Computed properties of HfZrInN (P2/c)

HfZrInN was modelled from Hf2InN (R-3m) by making a 2 + 2 superlattice of Hf and Zr (11-20) planes (on the ordered crystal's own axes).

We optimised the atoms and lattice with plane-wave r2SCAN in VASP, keeping the symmetry. For comparison we relaxed it with PBEsol (VASP) and the machine-learned potential MACE-MPA-0.

Computing times, on virtual CPUs of a shared Intel Xeon server
Method | k-points | One run
r2SCAN (VASP) | 6×5×5 | 4.2 min on 16 CPUs
PBEsol (VASP) | 6×5×5 | 4 min on 8 CPUs
MS0 (VASP) | 6×5×5 | 5.3 min on 12 CPUs
MACE-MPA-0 | n/a | under 1 s on 1 CPU
One run is the wall time to compute the 16-atom cell from scratch, at fixed geometry with those k-points, plus any analysis of its bands, orbitals and charges, which differs between methods.

The density of states is a broadened average over interpolated bands, and can be 20% or more from the value at the Fermi level itself.

Formation energy (eV/atom): r2SCAN gives −1.181, PBEsol gives −1.180, MACE-MPA-0 gives −1.059
Volume per atom (Å³): r2SCAN gives 17.07, PBEsol gives 16.71, MACE-MPA-0 gives 17.21
Bulk modulus (GPa): MACE-MPA-0 gives 136
Density of states within 0.4 eV of E_F (states/eV per atom): r2SCAN gives 0.38, PBEsol gives 0.39

It has no band gap in r2SCAN, and the states at the Fermi level are mainly Zr d and Hf d.

At 0 K, MACE-MPA-0 finds no imaginary vibration in a supercell of 64 atoms.

{"space_group": "P2/c (No. 13)", "abc_angstrom": [7.684, 6.517, 5.627], "angles": [90, 104.21, 90], "sites": [["N", "2f", 0.5, 0.6335, 0.25], ["N", "2f", 0.5, 0.117, 0.25], ["In", "2e", 0, 0.3721, 0.25], ["In", "2e", 0, 0.1228, 0.75], ["Zr", "4g", 0.3309, 0.3758, 0.0289], ["Hf", "4g", 0.333, 0.1256, 0.527]]}